Magnetic moments of Pr3Ni2Au6Ge3 (Pnnm)

The starting structure is that of Sr3Au8Sn3 (Pnnm), with Sr replaced by Pr, the Au on one of its sites replaced by Ni, and Sn replaced by Ge.

Method
VASP relaxed the atoms and the lattice in PBE, with PBE PAW potentials (Ni_pv, Ge_d, Pr_3, Au), a 520 eV cutoff, Gaussian smearing of 0.1 eV and 3×2×6 k-points along the computed cell's own vectors. The spins are collinear and spin–orbit coupling is left out, so no moment has an orbital part. An atom's moment is the part within a sphere round it, so the atoms' moments needn't add up to the cell's.

Computing times, on virtual CPUs of a shared server
Method | k-points | Work | Runs | Total CPU time
PBE (VASP) | 3×2×6 | 1 cell of 28 atoms, relaxed | 6 | 16 h
A total includes any relaxation, mostly from another method's geometry, and further runs for band edges, spin states, other properties or references, whose cells and meshes can differ.

The 4f electrons of Pr are frozen in the core, as in Pr³⁺, so no computed moment includes theirs. By Hund's rules the free ion has 3.2 μB, from spin and orbit together, and a crystal's field can lower that. The PBE formation energy is against the pure elements, each relaxed by the same method, and has no fitted corrections. In a test on known compounds, such values lay typically 0.05 eV per atom from measured enthalpies, and over 0.18 in one case of ten. It doesn't show whether the crystal is stable against other compounds.

Structure
The crystal is orthorhombic, Pnnm (No. 58), with a = 9.060 Å, b = 13.685 Å, c = 4.526 Å. These and the sites are of the conventional cell, and the computed one has 28 atoms.

Element | Site | Position | Spin moment in PBE, without the 4f electrons of Pr (μB)
Ni | 4g | 0.3829, 0.1646, 0 | 0.00
Ge | 4g | 0.6359, 0.1659, 0 | 0.00
Ge | 2b | 0, 0, 1/2 | 0.00
Pr | 4g | 0.0041, 0.1967, 0 | 0.00
Pr | 2c | 0, 1/2, 0 | 0.00
Au | 4g | 0.2169, 0.0056, 0 | 0.00
Au | 4g | 0.2793, 0.3573, 0 | 0.00
Au | 4g | 0.2640, 0.6430, 0 | 0.00

Results
Property | Method and value
Net spin moment of the 28-atom cell, without the 4f electrons of Pr | PBE gives 0.00 μB
Formation energy | PBE gives −0.535 eV/atom
Volume | PBE gives 20.04 Å³ per atom

In PBE the state given has no atom with a moment of 0.1 μB or more, and no gap or one of under 0.1 eV. Its spins started with sizes of 1.5 μB on Ni. The crystal was first relaxed from a start with parallel spins, and two other patterns of signs were then tried at that geometry. Both ended with much the same moments as the first. An order that wasn't tried may lie lower. The relaxation kept the symmetry of the atoms and their starting spins. Any distortions of under 0.02 Å were then averaged out.